Relaxed structures: Ti2Ge

The outermost plane of Ti on both faces of a (10-10) film of Ti2Ge was replaced by Ni, Zr or W. The film has 18 atoms in its cell. They relaxed, at the in-plane lattice that an earlier step gave it.

A (10-10) film of Ti2Ge, about 12 Å thick, relaxed in PBEsol:
18
Lattice="4.4592 0 0 0 5.2973 0 0 0 23.2986" pbc="T T F"
Ge 0 3.973 6.446
Ti 0 1.324 6.515
Ti 2.23 0.026 7.794
Ti 2.23 2.623 7.794
Ge 0 1.324 9.047
Ti 0 3.973 9.057
Ti 2.23 1.324 10.374
Ge 2.23 3.973 10.354
Ti 0 0 11.649
Ti 0 2.649 11.649
Ge 2.23 1.324 12.945
Ti 2.23 3.973 12.925
Ti 0 1.324 14.242
Ge 0 3.973 14.251
Ti 2.23 2.675 15.505
Ti 2.23 5.271 15.505
Ti 0 3.973 16.783
Ge 0 1.324 16.852

A (10-10) film of Ti2Ge, about 12 Å thick, relaxed in r2SCAN:
18
Lattice="4.4592 0 0 0 5.2973 0 0 0 23.2986" pbc="T T F"
Ti 0 1.324 6.44
Ge 0 3.973 6.38
Ti 2.23 0.028 7.752
Ti 2.23 2.62 7.752
Ge 0 1.324 9.003
Ti 0 3.973 9.026
Ge 2.23 3.973 10.346
Ti 2.23 1.324 10.353
Ti 0 0 11.649
Ti 0 2.649 11.649
Ti 2.23 3.973 12.945
Ge 2.23 1.324 12.953
Ti 0 1.324 14.272
Ge 0 3.973 14.296
Ti 2.23 2.677 15.546
Ti 2.23 5.269 15.546
Ge 0 1.324 16.918
Ti 0 3.973 16.858

A (10-10) film of Ti2Ge, about 12 Å thick, with Ni for the outermost Ti, relaxed in PBEsol:
18
Lattice="4.4592 0 0 0 5.2973 0 0 0 23.4148" pbc="T T F"
Ge 0 3.973 6.585
Ni 0 1.324 6.902
Ti 2.23 2.697 7.716
Ti 2.23 5.249 7.716
Ge 0 1.324 9.161
Ti 0 3.973 9.179
Ti 2.23 1.324 10.378
Ge 2.23 3.973 10.44
Ti 0 0 11.707
Ti 0 2.649 11.707
Ge 2.23 1.324 12.975
Ti 2.23 3.973 13.037
Ti 0 1.324 14.236
Ge 0 3.973 14.254
Ti 2.23 0.048 15.698
Ti 2.23 2.6 15.698
Ni 0 3.973 16.513
Ge 0 1.324 16.829

A (10-10) film of Ti2Ge, about 12 Å thick, with Ni for the outermost Ti, relaxed in r2SCAN:
18
Lattice="4.4592 0 0 0 5.2973 0 0 0 23.4148" pbc="T T F"
Ge 0 3.973 6.52
Ni 0 1.324 6.856
Ti 2.23 2.702 7.642
Ti 2.23 5.244 7.642
Ge 0 1.324 9.12
Ti 0 3.973 9.138
Ti 2.23 1.324 10.359
Ge 2.23 3.973 10.433
Ti 0 0 11.707
Ti 0 2.649 11.707
Ge 2.23 1.324 12.982
Ti 2.23 3.973 13.055
Ti 0 1.324 14.277
Ge 0 3.973 14.294
Ti 2.23 0.053 15.773
Ti 2.23 2.596 15.773
Ni 0 3.973 16.559
Ge 0 1.324 16.894

A (10-10) film of Ti2Ge, about 12 Å thick, with Zr for the outermost Ti, relaxed in PBEsol:
18
Lattice="4.4592 0 0 0 5.2973 0 0 0 23.4148" pbc="T T F"
Zr 0 1.324 6.386
Ge 0 3.973 6.521
Ti 2.23 0.027 7.87
Ti 2.23 2.621 7.87
Ge 0 1.324 9.089
Ti 0 3.973 9.106
Ti 2.23 1.324 10.428
Ge 2.23 3.973 10.412
Ti 0 0 11.707
Ti 0 2.649 11.707
Ge 2.23 1.324 13.003
Ti 2.23 3.973 12.986
Ti 0 1.324 14.309
Ge 0 3.973 14.325
Ti 2.23 2.676 15.545
Ti 2.23 5.27 15.545
Ge 0 1.324 16.893
Zr 0 3.973 17.028

A (10-10) film of Ti2Ge, about 12 Å thick, with Zr for the outermost Ti, relaxed in r2SCAN:
18
Lattice="4.4592 0 0 0 5.2973 0 0 0 23.4148" pbc="T T F"
Zr 0 1.324 6.295
Ge 0 3.973 6.465
Ti 2.23 0.032 7.83
Ti 2.23 2.617 7.83
Ge 0 1.324 9.043
Ti 0 3.973 9.075
Ti 2.23 1.324 10.405
Ge 2.23 3.973 10.406
Ti 0 0 11.707
Ti 0 2.649 11.707
Ge 2.23 1.324 13.009
Ti 2.23 3.973 13.009
Ti 0 1.324 14.34
Ge 0 3.973 14.372
Ti 2.23 2.68 15.585
Ti 2.23 5.266 15.585
Ge 0 1.324 16.95
Zr 0 3.973 17.12

A (10-10) film of Ti2Ge, about 12 Å thick, with W for the outermost Ti, relaxed in PBEsol:
18
Lattice="4.4592 0 0 0 5.2973 0 0 0 23.4148" pbc="T T F"
Ge 0 3.973 6.472
W 0 1.324 6.748
Ti 2.23 0.043 7.816
Ti 2.23 2.606 7.816
Ti 0 3.973 9.075
Ge 0 1.324 9.202
Ge 2.23 3.973 10.375
Ti 2.23 1.324 10.485
Ti 0 0 11.707
Ti 0 2.649 11.707
Ti 2.23 3.973 12.929
Ge 2.23 1.324 13.04
Ge 0 3.973 14.213
Ti 0 1.324 14.339
Ti 2.23 2.691 15.599
Ti 2.23 5.255 15.599
W 0 3.973 16.667
Ge 0 1.324 16.943

A (10-10) film of Ti2Ge, about 12 Å thick, with W for the outermost Ti, relaxed in r2SCAN:
18
Lattice="4.4592 0 0 0 5.2973 0 0 0 23.4148" pbc="T T F"
Ge 0 3.973 6.416
W 0 1.324 6.689
Ti 2.23 0.048 7.785
Ti 2.23 2.601 7.785
Ti 0 3.973 9.043
Ge 0 1.324 9.157
Ge 2.23 3.973 10.369
Ti 2.23 1.324 10.468
Ti 0 0 11.707
Ti 0 2.649 11.707
Ti 2.23 3.973 12.946
Ge 2.23 1.324 13.046
Ge 0 3.973 14.258
Ti 0 1.324 14.372
Ti 2.23 2.696 15.63
Ti 2.23 5.25 15.63
W 0 3.973 16.726
Ge 0 1.324 16.998
